Relaxed structures: FeNiGa2

In FeNiGa2, every Ni atom was replaced by Cu or Pt. Each began in the structure of FeNiGa2, and the atoms and the lattice relaxed within its symmetry.

FeNiGa2 (P4/mmm), relaxed in PBEsol (Quantum ESPRESSO):
{"group": "P4/mmm", "cell": {"a": 4.001, "c": 2.911}, "sites": [["Fe", "1a", 0, 0, 0], ["Ga", "2e", 0, 0.5, 0.5], ["Ni", "1c", 0.5, 0.5, 0]]}

FeNiGa2 (P4/mmm), relaxed in r2SCAN (GPAW):
{"group": "P4/mmm", "cell": {"a": 4.008, "c": 2.941}, "sites": [["Fe", "1a", 0, 0, 0], ["Ga", "2e", 0, 0.5, 0.5], ["Ni", "1c", 0.5, 0.5, 0]]}

FeCuGa2 (P4/mmm), spin-polarized, relaxed in r2SCAN (GPAW) (doubtful):
{"group": "P4/mmm", "cell": {"a": 3.839, "c": 3.562}, "sites": [["Cu", "1c", 0.5, 0.5, 0], ["Fe", "1a", 0, 0, 0], ["Ga", "2e", 0, 0.5, 0.5]]}

FePtGa2 (P4/mmm), spin-polarized, relaxed in PBEsol (Quantum ESPRESSO):
{"group": "P4/mmm", "cell": {"a": 4.016, "c": 3.263}, "sites": [["Fe", "1a", 0, 0, 0], ["Ga", "2e", 0, 0.5, 0.5], ["Pt", "1c", 0.5, 0.5, 0]]}

FePtGa2 (P4/mmm), spin-polarized, relaxed in r2SCAN (GPAW) (doubtful):
{"group": "P4/mmm", "cell": {"a": 3.992, "c": 3.511}, "sites": [["Fe", "1a", 0, 0, 0], ["Ga", "2e", 0, 0.5, 0.5], ["Pt", "1c", 0.5, 0.5, 0]]}

FePtGa2 (P4/mmm), held on the lattice of FeNiGa2, spin-polarized, relaxed in PBEsol (Quantum ESPRESSO):
{"group": "P4/mmm", "cell": {"a": 4.001, "c": 2.911}, "sites": [["Fe", "1a", 0, 0, 0], ["Ga", "2e", 0, 0.5, 0.5], ["Pt", "1c", 0.5, 0.5, 0]]}
